Relaxed structures: Co2NiAl2

In Co2NiAl2, every Al atom was replaced by Ge, In or Sn. Each began in the structure of Co2NiAl2, and the atoms and the lattice relaxed within its symmetry.

Co2NiAl2 (R3m), spin-polarized, relaxed in optPBE-vdW (VASP):
{"group": "R3m", "cell": {"a": 4.003, "c": 12.809}, "sites": [["Al", "3a", 0, 0, 0.0027], ["Al", "3a", 0, 0, 0.7975], ["Co", "3a", 0, 0, 0.1982], ["Co", "3a", 0, 0, 0.3983], ["Ni", "3a", 0, 0, 0.6033]]}

Co2NiGe2 (R3m), relaxed in PBEsol (our DFT code):
{"group": "R3m", "cell": {"a": 3.876, "c": 13.443}, "sites": [["Co", "3a", 0, 0, 0.1836], ["Co", "3a", 0, 0, 0.3987], ["Ge", "3a", 0, 0, 0.0009], ["Ge", "3a", 0, 0, 0.8037], ["Ni", "3a", 0, 0, 0.6131]]}

Co2NiGe2 (R3m), relaxed in optPBE-vdW (VASP):
{"group": "R3m", "cell": {"a": 3.928, "c": 13.895}, "sites": [["Co", "3a", 0, 0, 0.1815], ["Co", "3a", 0, 0, 0.3981], ["Ge", "3a", 0, 0, 0.0014], ["Ge", "3a", 0, 0, 0.8058], ["Ni", "3a", 0, 0, 0.6133]]}

Co2NiIn2 (R3m), spin-polarized, unstable to distortion according to a learned potential, relaxed in optPBE-vdW (VASP) (doubtful: it relaxed to a cell whose proportions differ from the given one's by over 8%):
{"group": "R3m", "cell": {"a": 4.213, "c": 15.586}, "sites": [["Co", "3a", 0, 0, 0.2475], ["Co", "3a", 0, 0, 0.3962], ["In", "3a", 0, 0, 0.8031], ["In", "3a", 0, 0, 0.9982], ["Ni", "3a", 0, 0, 0.5549]]}

Co2NiSn2 (R3m), relaxed in PBEsol (our DFT code):
{"group": "R3m", "cell": {"a": 4.122, "c": 14.409}, "sites": [["Co", "3a", 0, 0, 0.195], ["Co", "3a", 0, 0, 0.4046], ["Ni", "3a", 0, 0, 0.5984], ["Sn", "3a", 0, 0, 0.0001], ["Sn", "3a", 0, 0, 0.802]]}

Co2NiSn2 (R3m), relaxed in optPBE-vdW (VASP):
{"group": "R3m", "cell": {"a": 4.173, "c": 14.968}, "sites": [["Co", "3a", 0, 0, 0.1947], ["Co", "3a", 0, 0, 0.4058], ["Ni", "3a", 0, 0, 0.596], ["Sn", "3a", 0, 0, 0.8037], ["Sn", "3a", 0, 0, 0.9998]]}

Co2NiSn2 (R3m), relaxed in HSE06 (our DFT code):
{"group": "R3m", "cell": {"a": 4.099, "c": 14.6}, "sites": [["Co", "3a", 0, 0, 0.1906], ["Co", "3a", 0, 0, 0.4037], ["Ni", "3a", 0, 0, 0.6024], ["Sn", "3a", 0, 0, 0.0002], ["Sn", "3a", 0, 0, 0.803]]}

Co2NiIn2 (R3m), held on the lattice of Co2NiAl2, spin-polarized, relaxed in r2SCAN (our DFT code):
{"group": "R3m", "cell": {"a": 3.988, "c": 12.678}, "sites": [["Co", "3a", 0, 0, 0.21], ["Co", "3a", 0, 0, 0.3981], ["In", "3a", 0, 0, 0.0021], ["In", "3a", 0, 0, 0.7973], ["Ni", "3a", 0, 0, 0.5925]]}

Co2NiIn2 (R3m), held on the lattice of Co2NiAl2, spin-polarized, relaxed in PBEsol (our DFT code):
{"group": "R3m", "cell": {"a": 3.953, "c": 12.595}, "sites": [["Co", "3a", 0, 0, 0.2085], ["Co", "3a", 0, 0, 0.3996], ["In", "3a", 0, 0, 0.0012], ["In", "3a", 0, 0, 0.7979], ["Ni", "3a", 0, 0, 0.5928]]}

Co2NiIn2 (R3m), held on the lattice of Co2NiAl2, spin-polarized, relaxed in optPBE-vdW (VASP):
{"group": "R3m", "cell": {"a": 4.003, "c": 12.809}, "sites": [["Co", "3a", 0, 0, 0.2092], ["Co", "3a", 0, 0, 0.399], ["In", "3a", 0, 0, 0.0014], ["In", "3a", 0, 0, 0.798], ["Ni", "3a", 0, 0, 0.5923]]}
